Relaxed structures: Zr3S2Te2Se2

The Se and Te atoms of Zr3S2Te2Se2 were arranged in different patterns on the sites that they share. All patterns used one cell of 18 atoms with 8 of these sites, and the atoms and the lattice relaxed.

Zr3S2Te2Se2 (P1), P1 order with 67% unlike pairs, relaxed in r2SCAN+D3(BJ) (VASP):
18
Lattice="3.3026 -5.7284 -0.0783 3.1425 1.9016 6.3568 -6.7493 -3.8175 6.6098" pbc="T T T"
Zr 2.14 -3.873 0.016
S 0.049 0.027 1.407
Te 0.868 -1.879 4.603
Se 4.19 -3.87 4.817
Se 0.961 -5.73 4.9
Se -2.407 -3.865 4.982
Zr 2.034 -3.797 6.44
Zr 2.123 0.021 6.429
Zr -1.171 -5.703 6.516
Zr -1.314 -1.967 6.539
Zr -4.563 -3.792 6.605
S 3.147 -1.915 7.767
S -0.103 -3.795 7.851
S -3.45 -1.911 7.933
Te -0.089 -0.024 8.311
Te -3.384 -5.748 8.398
Te 0.716 -5.701 11.047
Se -2.494 -3.824 11.423

Zr3S2Te2Se2 (P1), P1 order with 67% unlike pairs, relaxed in rev-vdW-DF2 (VASP):
18
Lattice="3.2803 -5.6888 -0.0703 3.1397 1.8907 6.3171 -6.6871 -3.7898 6.5389" pbc="T T T"
Zr 2.125 -3.848 0.027
S 0.045 0.024 1.435
Te 0.883 -1.865 4.533
Se 4.185 -3.837 4.746
Se 0.974 -5.689 4.819
Se -2.369 -3.833 4.892
Zr 2.038 -3.769 6.397
Zr 2.128 0.021 6.386
Zr -1.145 -5.663 6.462
Zr -4.515 -3.764 6.543
Zr -1.288 -1.953 6.49
S -0.088 -3.77 7.828
S 3.142 -1.899 7.756
S -3.411 -1.895 7.902
Te -0.075 -0.02 8.282
Te -3.349 -5.705 8.358
Te 0.75 -5.659 10.926
Se -2.439 -3.794 11.282

Zr3S2Te2Se2 (P1), P1 order with 60% unlike pairs, relaxed in r2SCAN+D3(BJ) (VASP):
18
Lattice="3.3051 -5.7204 -0.0796 3.2644 1.9686 6.4407 -6.6411 -3.7441 6.4475" pbc="T T T"
S 0.027 -0.017 1.394
Te 0.986 -1.809 4.625
Se -2.25 -7.491 4.839
Se 4.32 -3.785 4.849
Se 1.103 -5.647 4.869
Se -2.255 -3.764 4.911
Zr -1.073 -5.648 6.412
Zr 5.452 -1.928 6.402
Zr -4.448 -3.661 6.488
Zr 2.143 -3.724 6.462
Zr -1.198 -1.898 6.537
Zr 2.214 0.08 6.484
S -0.019 -3.762 7.83
S 3.283 -1.846 7.781
S -3.358 -1.832 7.886
Te -3.34 -5.685 8.241
Te -0.011 0.031 8.342
Te -2.224 -3.64 11.041

Zr3S2Te2Se2 (P1), P1 order with 60% unlike pairs, relaxed in rev-vdW-DF2 (VASP):
18
Lattice="3.2825 -5.6813 -0.0724 3.2467 1.9503 6.3949 -6.59 -3.7227 6.3982" pbc="T T T"
S 0.025 -0.016 1.425
Te 0.985 -1.804 4.556
Se -2.23 -7.448 4.764
Se 1.104 -5.612 4.795
Se 4.296 -3.762 4.777
Se -2.233 -3.741 4.831
Zr -1.059 -5.616 6.367
Zr 2.134 -3.704 6.424
Zr -4.412 -3.639 6.443
Zr 5.417 -1.922 6.367
Zr 2.203 0.074 6.442
Zr -1.185 -1.888 6.495
S -0.049 -7.505 7.793
S -0.016 -3.742 7.813
S 3.266 -1.837 7.77
Te -3.309 -5.648 8.216
Te -0.007 0.029 8.317
Te -2.2 -3.626 10.926

Zr3S2Te2Se2 (P1), P1 order with 53% unlike pairs, relaxed in r2SCAN+D3(BJ) (VASP):
18
Lattice="3.305 -5.7213 -0.089 3.2593 1.9763 6.4338 -6.6513 -3.74 6.4452" pbc="T T T"
S 0.03 -0.045 1.402
Se 1.104 -5.623 4.829
Se 4.309 -3.785 4.839
Se -2.258 -3.752 4.901
Se 1.011 -1.789 4.866
Zr -1.065 -5.615 6.434
Zr 2.12 -3.705 6.403
Zr -4.442 -3.671 6.523
Zr -1.157 -1.88 6.45
Zr 5.393 -1.938 6.463
Zr 2.193 0.058 6.462
S -0.025 -3.729 7.811
S 3.247 -1.846 7.804
S -3.333 -1.825 7.852
Te -3.328 -5.71 8.253
Te -0.041 0.064 8.309
Te 0.972 -5.516 11.016
Te -2.258 -3.644 11.055

Zr3S2Te2Se2 (P1), P1 order with 53% unlike pairs, relaxed in rev-vdW-DF2 (VASP):
18
Lattice="3.2823 -5.682 -0.0806 3.2445 1.9583 6.3861 -6.601 -3.7203 6.3916" pbc="T T T"
Zr 2.113 -3.891 0.047
S 0.028 -0.045 1.435
Se 1.102 -5.591 4.75
Se 4.298 -3.758 4.767
Se -2.244 -3.733 4.819
Se 1.015 -1.783 4.785
Zr -1.056 -5.586 6.388
Zr 2.108 -3.69 6.355
Zr -1.138 -1.871 6.398
Zr 2.191 0.053 6.419
Zr -4.401 -3.646 6.479
S -0.019 -3.708 7.788
S -3.304 -1.815 7.829
S 3.229 -1.84 7.791
Te -3.298 -5.67 8.229
Te -0.037 0.058 8.277
Te 0.974 -5.489 10.9
Te -2.229 -3.628 10.936

Zr3S2Te2Se2 (P1), P1 order with 40% unlike pairs, relaxed in r2SCAN+D3(BJ) (VASP):
18
Lattice="3.3054 -5.7215 0.0027 3.3085 1.9042 6.4164 -6.6064 -3.8162 6.4188" pbc="T T T"
Zr 2.202 -3.872 0.054
S 0.004 -0.004 1.409
Te 4.387 -3.888 4.645
Te 1.04 -1.931 4.681
Se -2.197 -7.564 4.889
Se 1.142 -5.745 4.926
Se -2.202 -3.81 4.924
Zr -1.038 -5.712 6.437
Zr -4.405 -3.714 6.473
Zr 2.166 -3.832 6.556
Zr -1.145 -1.94 6.578
Zr 2.241 -0.021 6.567
S 3.33 -1.946 7.831
S -0.023 -7.586 7.882
S 0.002 -3.815 7.883
Se 0.023 -0.022 8.069
Te -3.314 -5.696 8.252
Te -2.148 -3.786 11.065

Zr3S2Te2Se2 (P1), P1 order with 40% unlike pairs, relaxed in rev-vdW-DF2 (VASP):
18
Lattice="3.2828 -5.6813 0.0038 3.2903 1.8921 6.3747 -6.5584 -3.7889 6.3703" pbc="T T T"
Zr 2.184 -3.848 0.058
S 0.008 -0.001 1.439
Te 4.363 -3.862 4.582
Te 1.038 -1.915 4.619
Se -2.182 -7.512 4.803
Se 1.147 -5.699 4.85
Se -2.181 -3.778 4.84
Zr -1.029 -5.674 6.384
Zr -4.372 -3.685 6.419
Zr 2.155 -3.805 6.524
Zr -1.135 -1.925 6.537
Zr 2.233 -0.02 6.536
S 3.316 -1.929 7.823
S -0.025 -7.533 7.858
S 0 -3.792 7.864
Se 0.025 -0.022 8.06
Te -3.286 -5.652 8.218
Te -2.132 -3.761 10.95
